Relaxed structures: HfSi3O8

The amount of N in HfSi3O8 was varied, by putting it in place of one O atom (site 1 of 3) in cells of 24 and 12 atoms. In each cell the atoms and the lattice relaxed.

N substituting for O (site 1 of 3) in HfSi3O8 (C2/m), 6.25% N, spin-polarized, relaxed in PBEsol (Quantum ESPRESSO):
24
Lattice="0 5.7589 0 4.1959 -2.8795 -4.2612 -4.3876 2.8795 -4.4526" pbc="T T T"
O -1.06 1.58 -7.827
O -1.06 4.179 -7.827
O 1.171 0 -7.109
O -1.46 5.759 -5.891
O -1.549 2.879 -5.585
O 2.758 0 -5.486
O 0.746 1.668 -5.259
O 0.746 4.091 -5.259
Hf 0.037 0 -4.46
Hf -4.276 2.879 -4.485
Si 4.147 0 -4.251
Si -0.122 2.879 -4.33
O -0.929 1.575 -3.473
O -0.929 4.184 -3.473
N -3.031 5.759 -3.177
O 1.28 2.879 -3.084
O 1.252 0 -2.795
Si -2.167 4.345 -2.235
Si -2.167 7.173 -2.235
Si 2.088 1.46 -2.141
Si 2.088 4.299 -2.141
O -1.326 5.759 -1.514
O 0.827 1.645 -0.909
O 0.827 4.114 -0.909

N substituting for O (site 1 of 3) in HfSi3O8 (C2/m), 12.5% N, spin-polarized, relaxed in PBEsol (Quantum ESPRESSO):
12
Lattice="0.0983 0 4.3607 -4.3101 2.8853 -0.0978 -4.3101 -2.8853 -0.0978" pbc="T T T"
Si -4.363 0 -0.085
O -5.164 -1.316 0.787
O -5.164 1.316 0.787
N -2.952 0 1.18
O -7.245 0 1.392
Si -2.093 -1.416 2.121
Si -2.093 1.416 2.121
O -1.249 0 2.857
O -5.671 0 3.044
O -3.384 -1.22 3.345
O -3.384 1.22 3.345
Hf -8.369 0 4.095
